Relaxed structures: Ag

In pure Ag, one Ag atom in 36 (site 2 of 2) was replaced by Cd, Pt or Pb. All runs used one cell of 36 atoms, in which the atoms and the lattice relaxed.

Cd substituting for Ag (site 2 of 2) in Ag (P63/mmc), 1 in 36, relaxed in PBEsol (Quantum ESPRESSO):
{"group": "P-6m2", "cell": {"a": 8.612, "c": 9.401}, "sites": [["Ag", "1c", "1/3", "2/3", 0], ["Ag", "1e", "2/3", "1/3", 0], ["Ag", "3k", 0.1112, 0.5556, 0.5], ["Ag", "3k", 0.1112, 0.2224, 0.5], ["Ag", "3k", 0.4449, 0.2225, 0.5], ["Ag", "6l", 0.3347, 0.0001, 0], ["Ag", "6n", 0.2223, 0.4445, 0.2499], ["Ag", "6n", 0.2232, 0.1116, 0.2509], ["Ag", "6n", 0.5556, 0.1113, 0.2503], ["Cd", "1a", 0, 0, 0]]}

Pt substituting for Ag (site 2 of 2) in Ag (P63/mmc), 1 in 36, relaxed in PBEsol (Quantum ESPRESSO):
{"group": "P-6m2", "cell": {"a": 8.614, "c": 9.32}, "sites": [["Ag", "1c", "1/3", "2/3", 0], ["Ag", "1e", "2/3", "1/3", 0], ["Ag", "3k", 0.111, 0.5555, 0.5], ["Ag", "3k", 0.111, 0.222, 0.5], ["Ag", "3k", 0.4432, 0.2216, 0.5], ["Ag", "6l", 0.0002, 0.3319, 0], ["Ag", "6n", 0.221, 0.1105, 0.2489], ["Ag", "6n", 0.2226, 0.4451, 0.2505], ["Ag", "6n", 0.5556, 0.1113, 0.2501], ["Pt", "1a", 0, 0, 0]]}

Pb substituting for Ag (site 2 of 2) in Ag (P63/mmc), 1 in 36, relaxed in PBEsol (Quantum ESPRESSO):
{"group": "P-6m2", "cell": {"a": 8.646, "c": 9.422}, "sites": [["Ag", "1c", "1/3", "2/3", 0], ["Ag", "1e", "2/3", "1/3", 0], ["Ag", "3k", 0.1114, 0.5557, 0.5], ["Ag", "3k", 0.1117, 0.2235, 0.5], ["Ag", "3k", 0.4464, 0.2232, 0.5], ["Ag", "6l", 0.3388, 0.0006, 0], ["Ag", "6n", 0.2223, 0.4447, 0.2502], ["Ag", "6n", 0.2267, 0.1133, 0.2559], ["Ag", "6n", 0.5555, 0.1111, 0.2508], ["Pb", "1a", 0, 0, 0]]}

Pb substituting for Ag (site 2 of 2) in Ag (P63/mmc), 1 in 36, relaxed in LAK (VASP):
{"group": "P-6m2", "cell": {"a": 9.103, "c": 9.857}, "sites": [["Ag", "1c", "1/3", "2/3", 0], ["Ag", "1e", "2/3", "1/3", 0], ["Ag", "3k", 0.1114, 0.5557, 0.5], ["Ag", "3k", 0.1124, 0.2248, 0.5], ["Ag", "3k", 0.447, 0.2235, 0.5], ["Ag", "6l", 0.3403, 0.001, 0], ["Ag", "6n", 0.2224, 0.4448, 0.2502], ["Ag", "6n", 0.2277, 0.1138, 0.2581], ["Ag", "6n", 0.5554, 0.1108, 0.2509], ["Pb", "1a", 0, 0, 0]]}
